Hexagonal TaNbB2 from first principles

This crystal was derived from TaNbC2 (P3m1; itself made from NbN by substitution) by replacing C by B.

Method
The geometry is from r2SCAN (our DFT code, 500 eV cutoff) under symmetry constraints. Values from PBEsol (our DFT code) follow a separate relaxation.

Computing times, on virtual CPUs of a shared Intel Xeon (Granite Rapids) server
Method | k-points | One run
r2SCAN (our DFT code) | 11×11×8 | 43 s on 1 CPU
PBEsol (our DFT code) | 11×11×8 | 25 s on 1 CPU
rSCAN (VASP) | 11×11×8 | not given
One run is the wall time to compute the 4-atom cell from scratch, at fixed geometry with those k-points, plus any analysis of its bands, orbitals and charges, which differs between methods.

The plasma energy is the unscreened one, from the bands' slopes on the Fermi surface, which was sampled on a fine grid of its own, and not on the k-mesh. It is not the plasmon's energy, which is shifted by transitions between bands. Among metals that have been measured, Drude fits to optical data mostly come within 10% of such values for simple and noble metals. They are up to about 40% lower for transition metals and their compounds, and lower still for strongly correlated ones. The mean over directions is a root mean square, and can be far from the value in any one direction: here the values in the basal plane and along c differ by a factor of up to 1.7. Spin-orbit coupling can matter with Ta: in tests on metals with 5d elements, it lowered the plasma energy by 5% typically and 17% at most. The product ρλ of resistivity and mean free path follows from the Fermi surface alone, which was sampled on a fine grid of its own, and not on the k-mesh. It assumes one mean free path λ for all electrons, and gives neither ρ nor λ by itself. The smaller it is, the less resistivity a thin film's or wire's surfaces add. As a guide to real films it is rough: among metals that have been measured, fits to resistivity against thickness match it for some, and are larger for most, at times tenfold. The mean over directions is a harmonic one, and can be far from the value in any one direction: here the values in the basal plane and along c differ by a factor of up to 2.3. Spin-orbit coupling can matter with Ta: in tests on W and Pt, it raised ρλ by 10 to 25%.

Properties
Property | r2SCAN | PBEsol
Formation energy (eV/atom) | −0.190 | −0.067
Volume per atom (Å³) | 14.62 | 14.35
Drude plasma energy (mean over directions), in eV | 2.71 | 2.66
Resistivity times mean free path, ρλ (mean over directions), in 10⁻¹⁶ Ω m² | 39.9 | 39.0

It has no band gap in r2SCAN, and the states at the Fermi level are mainly Nb d and Ta d.

Stability
At 0 K, the machine-learned potential PET-MAD-S 1.6 finds no imaginary vibration in a supercell of 32 atoms.

Structure
The crystal is hexagonal (P-6m2). Its primitive cell in extended XYZ format, in Å:
4
Lattice="3.8513 0 0 -1.9256 3.3353 0 0 0 4.552" pbc="T T T"
B 0 2.224 2.014
B 1.926 1.112 4.29
Nb 1.926 1.112 2.014
Ta 0 2.224 4.29